Relaxed structures: NbW2MoSe8

A uniaxial stress strained NbW2MoSe8 along [001]. Positive strain is tensile. Indices refer to the conventional cell of the ordered crystal (Pmm2). The atoms and the rest of the lattice relaxed, so that the only stress is the imposed one.

NbW2MoSe8 (Pmm2), -2% uniaxial strain along [001], relaxed in rev-vdW-DF2 (VASP):
{"group": "Pmm2", "cell": {"a": 3.358, "b": 12.968, "c": 5.673}, "sites": [["Mo", "1c", 0.5, 0, 0.1669], ["Nb", "1d", 0.5, 0.5, 0.8245], ["Se", "2g", 0, 0.1293, 0.3306], ["Se", "2g", 0, 0.3658, 0.6666], ["Se", "2h", 0.5, 0.1291, 0.8311], ["Se", "2h", 0.5, 0.3714, 0.172], ["W", "1a", 0, 0, 0.6649], ["W", "1b", 0, 0.5, 0.3431]]}

NbW2MoSe8 (Pmm2), -1% uniaxial strain along [001], relaxed in rev-vdW-DF2 (VASP):
{"group": "Pmm2", "cell": {"a": 3.35, "b": 12.946, "c": 5.731}, "sites": [["Mo", "1c", 0.5, 0, 0.1673], ["Nb", "1d", 0.5, 0.5, 0.8243], ["Se", "2g", 0, 0.1292, 0.332], ["Se", "2g", 0, 0.366, 0.6651], ["Se", "2h", 0.5, 0.129, 0.8323], ["Se", "2h", 0.5, 0.3715, 0.1708], ["W", "1a", 0, 0, 0.6652], ["W", "1b", 0, 0.5, 0.3428]]}

NbW2MoSe8 (Pmm2), +1% uniaxial strain along [001], relaxed in rev-vdW-DF2 (VASP):
{"group": "Pmm2", "cell": {"a": 3.335, "b": 12.895, "c": 5.847}, "sites": [["Mo", "1c", 0.5, 0, 0.1683], ["Nb", "1d", 0.5, 0.5, 0.8249], ["Se", "2g", 0, 0.129, 0.3347], ["Se", "2g", 0, 0.3665, 0.6621], ["Se", "2h", 0.5, 0.1288, 0.8346], ["Se", "2h", 0.5, 0.3715, 0.1688], ["W", "1a", 0, 0, 0.6659], ["W", "1b", 0, 0.5, 0.3405]]}

NbW2MoSe8 (Pmm2), +2% uniaxial strain along [001], relaxed in rev-vdW-DF2 (VASP):
{"group": "Pmm2", "cell": {"a": 3.328, "b": 12.872, "c": 5.905}, "sites": [["Mo", "1c", 0.5, 0, 0.1686], ["Nb", "1d", 0.5, 0.5, 0.8258], ["Se", "2g", 0, 0.1289, 0.3358], ["Se", "2g", 0, 0.367, 0.6608], ["Se", "2h", 0.5, 0.1286, 0.8355], ["Se", "2h", 0.5, 0.3714, 0.1681], ["W", "1a", 0, 0, 0.6661], ["W", "1b", 0, 0.5, 0.3392]]}

NbW2MoSe8 (Pmm2), +2% uniaxial strain along [001], other dimensions held, relaxed in rev-vdW-DF2 (VASP):
{"group": "Pmm2", "cell": {"a": 3.342, "b": 12.923, "c": 5.905}, "sites": [["Mo", "1c", 0.5, 0, 0.1684], ["Nb", "1d", 0.5, 0.5, 0.8257], ["Se", "2g", 0, 0.1282, 0.3353], ["Se", "2g", 0, 0.3676, 0.6613], ["Se", "2h", 0.5, 0.128, 0.835], ["Se", "2h", 0.5, 0.3721, 0.1686], ["W", "1a", 0, 0, 0.6659], ["W", "1b", 0, 0.5, 0.3396]]}
